Relaxed structures: SbNbC2

In SbNbC2, every Sb atom was replaced by P or Bi. Each began in the structure of SbNbC2, and the atoms and the lattice relaxed within its symmetry.

SbNbC2 (P63mc), unstable to distortion according to a learned potential, relaxed in PBE+D3(BJ) (VASP):
{"group": "P6_3mc", "cell": {"a": 3.374, "c": 14.266}, "sites": [["C", "2a", 0, 0, 0.4655], ["C", "2b", "1/3", "2/3", 0.2787], ["Nb", "2b", "1/3", "2/3", 0.4279], ["Sb", "2a", 0, 0, 0.204]]}

SbNbC2 (P63mc), unstable to distortion according to a learned potential, relaxed in rev-vdW-DF2 (CP2K):
{"group": "P6_3mc", "cell": {"a": 3.424, "c": 14.805}, "sites": [["C", "2a", 0, 0, 0.4603], ["C", "2b", "1/3", "2/3", 0.2816], ["Nb", "2b", "1/3", "2/3", 0.4262], ["Sb", "2a", 0, 0, 0.2079]]}

PNbC2 (P63mc), relaxed in rev-vdW-DF2 (CP2K):
{"group": "P6_3mc", "cell": {"a": 3.041, "c": 11.769}, "sites": [["C", "2a", 0, 0, 0.0312], ["C", "2b", "1/3", "2/3", 0.2356], ["Nb", "2b", "1/3", "2/3", 0.4302], ["P", "2a", 0, 0, 0.179]]}

BiNbC2 (P63mc), unstable to distortion according to a learned potential, relaxed in PBE+D3(BJ) (VASP) (doubtful):
{"group": "P6_3mc", "cell": {"a": 3.446, "c": 14.175}, "sites": [["Bi", "2a", 0, 0, 0.1996], ["C", "2a", 0, 0, 0.4647], ["C", "2b", "1/3", "2/3", 0.2822], ["Nb", "2b", "1/3", "2/3", 0.4295]]}

BiNbC2 (P63mc), unstable to distortion according to a learned potential, relaxed in rev-vdW-DF2 (CP2K):
{"group": "P6_3mc", "cell": {"a": 3.495, "c": 14.676}, "sites": [["Bi", "2a", 0, 0, 0.2031], ["C", "2a", 0, 0, 0.4601], ["C", "2b", "1/3", "2/3", 0.2848], ["Nb", "2b", "1/3", "2/3", 0.428]]}
